Relaxed structures: PtAgCu2

The amount of Co in PtAgCu2 was varied, by putting it in place of one Pt atom in cells of 32 and 16 atoms. In each cell the atoms and the lattice relaxed.

Co substituting for Pt in PtAgCu2 (R-3m), 12.5% Co, spin-polarized, relaxed in r2SCAN:
{"group": "R3m", "cell": {"a": 5.463, "c": 51.694}, "sites": [["Ag", "3a", 0, 0, 0.3765], ["Ag", "3a", 0, 0, 0.6243], ["Ag", "9b", 0.1667, 0.3335, 0.9575], ["Ag", "9b", 0.1667, 0.3335, 0.7094], ["Co", "3a", 0, 0, 0.1259], ["Cu", "3a", 0, 0, 0.0001], ["Cu", "3a", 0, 0, 0.2483], ["Cu", "3a", 0, 0, 0.4995], ["Cu", "3a", 0, 0, 0.7519], ["Cu", "9b", 0.0007, 0.5004, 0.0002], ["Cu", "9b", 0.0088, 0.5044, 0.7523], ["Cu", "9b", 0.1668, 0.3335, 0.5816], ["Cu", "9b", 0.1703, 0.3405, 0.8326], ["Pt", "3a", 0, 0, 0.8737], ["Pt", "9b", 0.1667, 0.3334, 0.4591], ["Pt", "9b", 0.1667, 0.3334, 0.2072]]}

Co substituting for Pt in PtAgCu2 (R-3m), 12.5% Co, spin-polarized, relaxed in PBEsol:
{"group": "R3m", "cell": {"a": 5.416, "c": 51.394}, "sites": [["Ag", "3a", 0, 0, 0.3756], ["Ag", "3a", 0, 0, 0.6234], ["Ag", "9b", 0.0001, 0.5, 0.3756], ["Ag", "9b", 0.0003, 0.5001, 0.624], ["Co", "3a", 0, 0, 0.8743], ["Cu", "3a", 0, 0, 0.2484], ["Cu", "3a", 0, 0, 0.5004], ["Cu", "3a", 0, 0, 0.7514], ["Cu", "3a", 0, 0, 0.9999], ["Cu", "9b", 0.0006, 0.5003, 0.7515], ["Cu", "9b", 0.0081, 0.5041, 0.5009], ["Cu", "9b", 0.1672, 0.3344, 0.333], ["Cu", "9b", 0.1715, 0.3431, 0.5811], ["Pt", "3a", 0, 0, 0.1264], ["Pt", "9b", 0, 0.5, 0.8744], ["Pt", "9b", 0.1667, 0.3334, 0.4594]]}

Co substituting for Pt in PtAgCu2 (R-3m), 25% Co, spin-polarized, relaxed in r2SCAN:
16
Lattice="-2.7166 0 0 -1.3583 -2.3527 0 -1.3583 -0.7842 34.5527" pbc="T T T"
Cu -4.075 -2.353 0.073
Ag -1.358 -0.784 2.307
Cu -2.717 -1.568 4.555
Co -4.075 -2.353 6.536
Cu -1.358 -0.784 8.507
Pt -2.717 -1.568 10.655
Cu -4.075 -2.353 12.785
Ag -1.358 -0.784 14.996
Cu -2.717 -1.568 17.23
Ag -4.075 -2.353 19.465
Cu -1.358 -0.784 21.676
Pt -2.717 -1.568 23.804
Cu -4.075 -2.353 25.928
Pt -1.358 -0.784 28.053
Cu -2.717 -1.568 30.18
Ag -4.075 -2.353 32.393

Co substituting for Pt in PtAgCu2 (R-3m), 25% Co, spin-polarized, relaxed in PBEsol:
16
Lattice="-2.6993 0 0 -1.3496 -2.3376 0 -1.3496 -0.7792 34.227" pbc="T T T"
Cu -4.049 -2.338 0.104
Ag -1.35 -0.779 2.315
Cu -2.699 -1.558 4.531
Co -4.049 -2.338 6.461
Cu -1.35 -0.779 8.393
Pt -2.699 -1.558 10.527
Cu -4.049 -2.338 12.649
Ag -1.35 -0.779 14.839
Cu -2.699 -1.558 17.049
Ag -4.049 -2.338 19.259
Cu -1.35 -0.779 21.451
Pt -2.699 -1.558 23.572
Cu -4.049 -2.338 25.69
Pt -1.35 -0.779 27.81
Cu -2.699 -1.558 29.929
Ag -4.049 -2.338 32.123
